Crystal record: Cs5ClI4 (Immm)

This crystal was built from Rb5ClI4 (Immm) by replacing Rb by Cs.

We optimised the atoms and lattice with plane-wave r2SCAN in our DFT code, keeping the symmetry. We then ran the hybrid HSE06 (our DFT code) on the result. For comparison we relaxed it with PBEsol (our DFT code) and the machine-learned potential PET-MAD-S 1.6.

Computing times, on virtual CPUs of a shared Intel Xeon server
Method | k-points | One run
r2SCAN (our DFT code) | 5×5×5 | 1.9 min on 2 CPUs
PBEsol (our DFT code) | 5×5×5 | 2.2 min on 1 CPU
mBJ (VASP) | 5×5×5 | not given
MGGAC (VASP) | 5×5×5 | not given
HSE06 (our DFT code) | 3×3×3 | 92 s on 2 CPUs
RS-DDH (our DFT code) | 3×3×3 | 2.3 min on 2 CPUs
PET-MAD-S 1.6 | n/a | under 1 s on 1 CPU
One run is the wall time to compute the 10-atom cell from scratch, at fixed geometry with those k-points, plus any analysis of its bands, orbitals and charges, which differs between methods. One run of RS-DDH (our DFT code) leaves out the run for its permittivity.

Spin-orbit coupling is left out of the properties listed below, though the crystal holds I. The formation energy's elemental references include the I2 molecule.

data_Cs5ClI4
_symmetry_space_group_name_H-M 'Immm'
_symmetry_Int_Tables_number 71
_cell_length_a 5.366
_cell_length_b 7.67
_cell_length_c 27.051
_cell_angle_alpha 90
_cell_angle_beta 90
_cell_angle_gamma 90
loop_
_atom_site_label
_atom_site_fract_x
_atom_site_fract_y
_atom_site_fract_z
Cl1 0 0.5 0
Cs1 0 0 0
Cs2 0 0 0.2034
Cs3 0 0 0.4126
I1 0.5 0 0.1002
I2 0 0.5 0.193

Property | r2SCAN | HSE06 | PBEsol | PET-MAD-S 1.6
Band gap (eV) | 4.46 | 4.89 | 3.91 | n/a
Formation energy (eV/atom) | −1.956 | n/a | −1.759 | −1.963
Volume per atom (Å³) | 55.67 | n/a | 52.63 | 54.90
Bulk modulus (GPa) | n/a | n/a | 10 | 9
Harmonic-mean electron mass (m_e) | 0.375 | n/a | 0.349 | n/a
Long-wavelength refractive index | 1.61 | n/a | 1.68 | n/a
Shear modulus (GPa) | n/a | n/a | 5 | 5
Debye temperature from elasticity (K) | n/a | n/a | 99 | 103
Highest TO phonon at Γ (cm⁻¹) | 105 | n/a | 104 | 105

In r2SCAN the gap is direct; the valence edge is mainly I p. The hybrid RS-DDH in our DFT code disagrees on the band gap, giving 6.44 eV.

At 0 K, r2SCAN finds a vibration that is very soft or unstable.